Relaxed structures: Cu2SiS3

In Cu2SiS3, every S atom was replaced by O or Te. Each began in the structure of Cu2SiS3, and the atoms and the lattice relaxed within its symmetry.

Cu2SiO3 (Cmc21), relaxed in PBEsol (doubtful):
{"group": "Cmc2_1", "cell": {"a": 9.393, "b": 6.337, "c": 5.239}, "sites": [["Cu", "8b", 0.1425, 0.0016, 0.3701], ["O", "4a", 0, 0.4885, 0.8506], ["O", "8b", 0.1464, 0.2081, 0.1185], ["Si", "4a", 0, 0.3517, 0.1107]]}

Cu2SiTe3 (Cmc21), relaxed in r2SCAN:
{"group": "Cmc2_1", "cell": {"a": 12.504, "b": 7.232, "c": 6.902}, "sites": [["Cu", "8b", 0.1653, 0.1646, 0.5037], ["Si", "4a", 0, 0.3307, 0.0242], ["Te", "4a", 0, 0.3288, 0.6413], ["Te", "8b", 0.1673, 0.1692, 0.1327]]}
